AlMoCo6 (P4/mmm)

AlMoCo6 was modelled from TaMoCo6 (P4/mmm; itself made from TaCo3 by substitution) by replacing Ta by Al.

PBE: plane-wave DFT (GPAW), gave the structure
PET-OMat-S: machine-learned potential, relaxed for itself
TPSS: meta-GGA DFT (VASP), at the PBE geometry
RPBE: plane-wave DFT (VASP), at the PBE geometry

Computing times, on virtual CPUs of a shared server
Method | k-points | One run
PBE (GPAW) | 10×10×5 | 5.1 min on 8 CPUs
RPBE (VASP) | 10×10×5 | not given
TPSS (VASP) | 10×10×5 | not given
PET-OMat-S | n/a | under 1 s on 1 CPU
One run is the wall time to compute the 8-atom cell from scratch, at fixed geometry with those k-points, plus any analysis of its bands, orbitals and charges, which differs between methods.

The density of states is a broadened average over interpolated bands, and can be 20% or more from the value at the Fermi level itself. The spins were started parallel, and another order may lie lower.

Property | Method and value
Formation energy (eV/atom) | PBE gives −0.117, PET-OMat-S gives −0.131
Spin moment per atom (μB) | PBE gives 0.16, TPSS gives 0.54, RPBE gives 0.52
Volume per atom (Å³) | PBE gives 11.34, PET-OMat-S gives 11.35
Bulk modulus (GPa) | PET-OMat-S gives 186
Density of states at E_F (states/eV per atom) | PBE gives 1.26, TPSS gives 1.15, RPBE gives 1.25

It has no band gap in PBE, and the states at the Fermi level are mainly Co d.

At 0 K, PET-OMat-S finds no imaginary vibration in a supercell of 32 atoms.

The crystal is tetragonal (P4/mmm). Its primitive cell in JSON:
{"lattice_angstrom": [[3.5938, 0.0, 0.0], [0.0, 3.5938, 0.0], [0.0, 0.0, 7.0233]], "species": ["Co", "Co", "Co", "Co", "Co", "Co", "Mo", "Al"], "fractional": [[0.5, 0.5, 0.0], [0.5, 0.0, 0.2491], [0.0, 0.5, 0.2491], [0.5, 0.5, 0.5], [0.5, 0.0, 0.7509], [0.0, 0.5, 0.7509], [0.0, 0.0, 0.5], [0.0, 0.0, 0.0]]}